Computed properties of MoSnPtS6 (Cm)

This crystal was modelled from TaSnPtS6 (Cm; itself made from SnS2 by substitution) by replacing Ta by Mo.

How was it computed?
The geometry is from r2SCAN+rVV10 (our DFT code, 500 eV cutoff) under symmetry constraints. Single-point runs followed with LDA (GPAW). Values from rVV10 (our DFT code) follow a separate relaxation.

Computing times, on virtual CPUs of a shared Intel Xeon server
Method | k-points | One run
r2SCAN+rVV10 (our DFT code) | 9×6×9 | 3.6 min on 2 CPUs
rVV10 (our DFT code) | 9×6×9 | 3.8 min on 1 CPU
LDA (GPAW) | 9×6×9 | not given
r2SCAN (VASP) | 9×6×9 | not given
HSE06 (our DFT code) | 9×6×9 | 2.4 min on 12 CPUs
HISS (our DFT code) | 9×6×9 | 2.2 min on 12 CPUs
One run is the wall time to compute the 9-atom cell from scratch, at fixed geometry with those k-points, plus any analysis of its bands, orbitals and charges, which differs between methods.

A machine-learned potential finds that this structure, once disturbed, distorts and gains at least 31 meV per atom. The formation energy's elemental references include the S8 molecule. The density of states is a broadened average over interpolated bands, and can be 20% or more from the value at the Fermi level itself.

Where are the atoms?
The crystal is monoclinic (Cm). Its primitive cell in JSON:
{"lattice_angstrom": [[0.0, 3.502, 0.0], [-0.0979, 0.0, 5.6155], [9.4314, -1.751, -0.1549]], "species": ["S", "S", "S", "S", "S", "S", "Sn", "Mo", "Pt"], "fractional": [[0.4572, 0.2245, 0.9143], [0.8916, 0.7543, 0.7832], [0.7676, 0.276, 0.5351], [0.2154, 0.7833, 0.4308], [0.1087, 0.2246, 0.2174], [0.5631, 0.7444, 0.1262], [0.3312, 0.0352, 0.6624], [0.9997, 0.946, 0.9994], [0.6655, 0.0117, 0.3311]]}

What does the calculation predict?
Method | Formation energy (eV/atom) | Volume per atom (Å³) | Bulk modulus (GPa) | Density of states at E_F (states/eV per atom)
r2SCAN+rVV10 | −0.527 | 20.60 | n/a | 0.30
rVV10 | −0.482 | 21.08 | 40 | 0.41
LDA | n/a | n/a | n/a | 0.39

It has no band gap in r2SCAN+rVV10, and the states at the Fermi level are mainly Mo d and S p.

What is known of its stability?
At 0 K, r2SCAN+rVV10 finds no imaginary vibration at the zone centre.